Relaxed structures: CuO

The outermost plane of O on both faces of a (101) film of CuO was replaced by S or Se. The film has 12 atoms in its cell. They relaxed, at the in-plane lattice that an earlier step gave it.

A (101) film of CuO, about 8 Å thick, relaxed in PBE:
12
Lattice="5.9351 0 0 0 2.949 0 0 0 19.3981" pbc="T T F"
O 0.432 1.475 6.617
Cu 1.556 0 7.076
Cu 4.614 1.475 7.168
O 2.76 1.475 7.598
O 4.824 1.475 9.247
Cu 0.037 0 9.699
Cu 3.005 1.475 9.699
O 1.185 1.475 10.151
O 3.249 1.475 11.8
Cu 1.396 1.475 12.23
Cu 4.453 0 12.322
O 5.577 1.475 12.781

A (101) film of CuO, about 8 Å thick, with S for the outermost O, spin-polarized, relaxed in PBE:
12
Lattice="5.9351 0 0 0 2.949 0 0 0 19.1645" pbc="T T F"
S 0.35 1.475 5.789
Cu 1.636 0 6.842
Cu 4.539 1.475 7.025
O 2.697 1.475 7.598
O 4.844 1.475 9.089
Cu 0.037 0 9.582
Cu 3.005 1.475 9.582
O 1.165 1.475 10.075
O 3.312 1.475 11.566
Cu 1.47 1.475 12.14
Cu 4.373 0 12.323
S 5.659 1.475 13.376

A (101) film of CuO, about 8 Å thick, with Se for the outermost O, spin-polarized, relaxed in PBE:
12
Lattice="5.9351 0 0 0 2.949 0 0 0 19.1645" pbc="T T F"
Se 0.28 1.475 5.557
Cu 1.644 0 6.815
Cu 4.47 1.475 7.009
O 2.647 1.475 7.635
O 4.853 1.475 9.051
Cu 0.037 0 9.582
Cu 3.005 1.475 9.582
O 1.156 1.475 10.113
O 3.362 1.475 11.529
Cu 1.539 1.475 12.155
Cu 4.365 0 12.349
Se 5.729 1.475 13.608
